Relaxed structures: Zr2TiPdSi4

Biaxial strain was applied to Zr2TiPdSi4 in the (001) plane. Positive strain is tensile. Indices refer to the conventional cell of the ordered crystal (Pm). The atoms and the rest of the lattice relaxed, so that the only stress is the imposed one.

Zr2TiPdSi4 (Pm), relaxed in PBE (GPAW):
{"group": "Pm", "cell": {"a": 5.078, "b": 3.726, "c": 7.077, "beta": 90.07}, "sites": [["Pd", "1b", 0.3762, 0.5, 0.3681], ["Si", "1a", 0.1463, 0, 0.5391], ["Si", "1a", 0.3594, 0, 0.0397], ["Si", "1b", 0.6412, 0.5, 0.9488], ["Si", "1b", 0.8608, 0.5, 0.4485], ["Ti", "1b", 0.1134, 0.5, 0.8048], ["Zr", "1a", 0.633, 0, 0.6787], ["Zr", "1a", 0.8696, 0, 0.1723]]}

Zr2TiPdSi4 (Pm), -1.2% biaxial strain in the (001) plane, relaxed in PBE (GPAW):
{"group": "Pm", "cell": {"a": 5.019, "b": 3.682, "c": 7.209, "beta": 90.18}, "sites": [["Pd", "1b", 0.3766, 0.5, 0.3725], ["Si", "1a", 0.1454, 0, 0.5386], ["Si", "1a", 0.3579, 0, 0.0347], ["Si", "1b", 0.6445, 0.5, 0.9489], ["Si", "1b", 0.8588, 0.5, 0.4489], ["Ti", "1b", 0.1154, 0.5, 0.8014], ["Zr", "1a", 0.6321, 0, 0.6809], ["Zr", "1a", 0.8693, 0, 0.1741]]}

Zr2TiPdSi4 (Pm), -2.4% biaxial strain in the (001) plane, relaxed in PBE (GPAW):
{"group": "Pm", "cell": {"a": 4.958, "b": 3.637, "c": 7.335, "beta": 90.32}, "sites": [["Pd", "1b", 0.376, 0.5, 0.3738], ["Si", "1a", 0.1449, 0, 0.5386], ["Si", "1a", 0.3563, 0, 0.0309], ["Si", "1b", 0.6478, 0.5, 0.9491], ["Si", "1b", 0.8566, 0.5, 0.4495], ["Ti", "1b", 0.1175, 0.5, 0.7991], ["Zr", "1a", 0.6315, 0, 0.6831], ["Zr", "1a", 0.8693, 0, 0.176]]}

Zr2TiPdSi4 (Pm), -3.6% biaxial strain in the (001) plane, relaxed in PBE (GPAW):
{"group": "Pm", "cell": {"a": 4.897, "b": 3.592, "c": 7.463, "beta": 90.48}, "sites": [["Pd", "1b", 0.3744, 0.5, 0.373], ["Si", "1a", 0.145, 0, 0.5388], ["Si", "1a", 0.3548, 0, 0.0278], ["Si", "1b", 0.6512, 0.5, 0.9494], ["Si", "1b", 0.8541, 0.5, 0.4503], ["Ti", "1b", 0.1197, 0.5, 0.7974], ["Zr", "1a", 0.6313, 0, 0.6852], ["Zr", "1a", 0.8694, 0, 0.1781]]}

Zr2TiPdSi4 (Pm), -3.6% biaxial strain in the (001) plane, other dimensions held, relaxed in PBE (GPAW):
{"group": "Pm", "cell": {"a": 4.897, "b": 3.592, "c": 7.072, "beta": 90.06}, "sites": [["Pd", "1b", 0.3788, 0.5, 0.3473], ["Si", "1a", 0.151, 0, 0.5381], ["Si", "1a", 0.354, 0, 0.0397], ["Si", "1b", 0.6423, 0.5, 0.953], ["Si", "1b", 0.86, 0.5, 0.4518], ["Ti", "1b", 0.1139, 0.5, 0.8071], ["Zr", "1a", 0.6322, 0, 0.685], ["Zr", "1a", 0.8679, 0, 0.1779]]}
